Hexagonal ReCrS4 from first principles

ReCrS4 was derived from MoCrS4 (P-6m2; itself made from MoS2 by substitution) by replacing Mo by Re.

How was it computed?
The geometry is from rVV10 (our DFT code, 420 eV cutoff) under symmetry constraints.

Computing times, on virtual CPUs of a shared Intel Xeon (Granite Rapids) server
Method | k-points | One run
rVV10 (our DFT code) | 15×15×3 | 72 s on 1 CPU
r2SCAN+rVV10 (VASP) | 15×15×3 | not given
One run is the wall time to compute the 6-atom cell from scratch, at fixed geometry with those k-points, plus any analysis of its bands, orbitals and charges, which differs between methods.

A machine-learned potential finds that this structure, once disturbed, distorts and gains at least 19 meV per atom. The properties listed below are for a state with no moment on Cr. The formation energy's elemental references include the S8 molecule. The density of states is a broadened average over interpolated bands, and can be 20% or more from the value at the Fermi level itself. The geometry comes from the rVV10 functional, which tends to make lattice constants too large, by up to about 3%.

What does the calculation predict?
Property | rVV10
Formation energy (eV/atom) | −0.548
Volume per atom (Å³) | 17.24
Density of states at E_F (states/eV per atom) | 0.64

It has no band gap in rVV10, and the states at the Fermi level are mainly Re d and Cr d.

Where are the atoms?
{"space_group": "P-6m2 (No. 187)", "abc_angstrom": [3.126, 3.126, 12.228], "angles": [90, 90, 120], "sites": [["S", "2i", 0.6667, 0.3333, 0.3669], ["S", "2h", 0.3333, 0.6667, 0.1197], ["Cr", "1e", 0.6667, 0.3333, 0], ["Re", "1d", 0.3333, 0.6667, 0.5]]}